Relaxed structures: Pb5Se4Te

In Pb5Se4Te, every Pb atom was replaced by Ge or Sn. Each began in the structure of Pb5Se4Te, and the atoms and the lattice relaxed within its symmetry.

Pb5Se4Te (I4/mmm), relaxed in PBEsol (VASP):
{"group": "I4/mmm", "cell": {"a": 4.37, "c": 30.849}, "sites": [["Pb", "2a", 0, 0, 0], ["Pb", "4e", 0, 0, 0.1997], ["Pb", "4e", 0, 0, 0.3965], ["Se", "4e", 0, 0, 0.1007], ["Se", "4e", 0, 0, 0.2986], ["Te", "2b", 0, 0, 0.5]]}

Ge5Se4Te (I4/mmm), unstable to distortion according to a learned potential, relaxed in PBEsol (VASP):
{"group": "I4/mmm", "cell": {"a": 3.991, "c": 28.17}, "sites": [["Ge", "2a", 0, 0, 0], ["Ge", "4e", 0, 0, 0.1995], ["Ge", "4e", 0, 0, 0.3959], ["Se", "4e", 0, 0, 0.1011], ["Se", "4e", 0, 0, 0.2989], ["Te", "2b", 0, 0, 0.5]]}

Sn5Se4Te (I4/mmm), relaxed in PBEsol (VASP):
{"group": "I4/mmm", "cell": {"a": 4.263, "c": 30.084}, "sites": [["Se", "4e", 0, 0, 0.1004], ["Se", "4e", 0, 0, 0.2985], ["Sn", "2a", 0, 0, 0], ["Sn", "4e", 0, 0, 0.2], ["Sn", "4e", 0, 0, 0.3963], ["Te", "2b", 0, 0, 0.5]]}

Sn5Se4Te (I4/mmm), held on the lattice of Pb5Se4Te, relaxed in r2SCAN (VASP):
{"group": "I4/mmm", "cell": {"a": 4.427, "c": 31.243}, "sites": [["Se", "4e", 0, 0, 0.1032], ["Se", "4e", 0, 0, 0.3016], ["Sn", "2a", 0, 0, 0], ["Sn", "4e", 0, 0, 0.1969], ["Sn", "4e", 0, 0, 0.3947], ["Te", "2b", 0, 0, 0.5]]}

Sn5Se4Te (I4/mmm), held on the lattice of Pb5Se4Te, relaxed in PBEsol (VASP):
{"group": "I4/mmm", "cell": {"a": 4.37, "c": 30.85}, "sites": [["Se", "4e", 0, 0, 0.1014], ["Se", "4e", 0, 0, 0.2991], ["Sn", "2a", 0, 0, 0], ["Sn", "4e", 0, 0, 0.1995], ["Sn", "4e", 0, 0, 0.3959], ["Te", "2b", 0, 0, 0.5]]}
